Cu2Fe2PAs (P4mm)

This crystal was derived from Cu2Mn2PAs (P4mm; itself made from CuMnAs by substitution) by replacing Mn by Fe.

We optimised the atoms and lattice with plane-wave PBEsol in VASP, keeping the symmetry. We then ran r2SCAN (VASP) on the result. For comparison we relaxed it with the machine-learned potential PET-OMat-S.

Computing times, on virtual CPUs of a shared Intel Xeon server
Method | k-points | One run
PBEsol (VASP) | 12×12×7 | 2.8 min on 2 CPUs
r2SCAN (VASP) | 12×12×7 | 10 min on 4 CPUs
PET-OMat-S | n/a | under 1 s on 1 CPU
One run is the wall time to compute the 6-atom cell from scratch, at fixed geometry with those k-points, plus any analysis of its bands, orbitals and charges, which differs between methods.

A machine-learned potential finds that this structure, once disturbed, distorts and gains at least 82 meV per atom. The formation energy's elemental references include orthorhombic P. The density of states is a broadened average over interpolated bands, and can be 20% or more from the value at the Fermi level itself. Bulk Cu2Fe2PAs was computed with one antiparallel order, which can lower its symmetry. At its relaxed geometry under PBEsol, the parallel order ends within 15 meV per magnetic atom, so the true order is left open.

Property | PBEsol | PET-OMat-S | r2SCAN
Formation energy (eV/atom) | −0.065 | 0.021 | n/a
Spin moment per atom (μB) | 0.04 | n/a | 0.11
Volume per atom (Å³) | 11.74 | 12.49 | n/a
Density of states at E_F (states/eV per atom) | 0.72 | n/a | 0.69

It has no band gap in PBEsol, and the states at the Fermi level are mainly Fe d.

At 0 K, PET-OMat-S finds almost no stiffness against one strain.

{"space_group": "P4mm (No. 99)", "abc_angstrom": [3.382, 3.382, 6.159], "angles": [90, 90, 90], "sites": [["P", "1a", 0, 0, 0.7855], ["Fe", "1a", 0, 0, 0.132], ["Fe", "1b", 0.5, 0.5, 0.8468], ["Cu", "2c", 0, 0.5, 0.5113], ["As", "1b", 0.5, 0.5, 0.2129]]}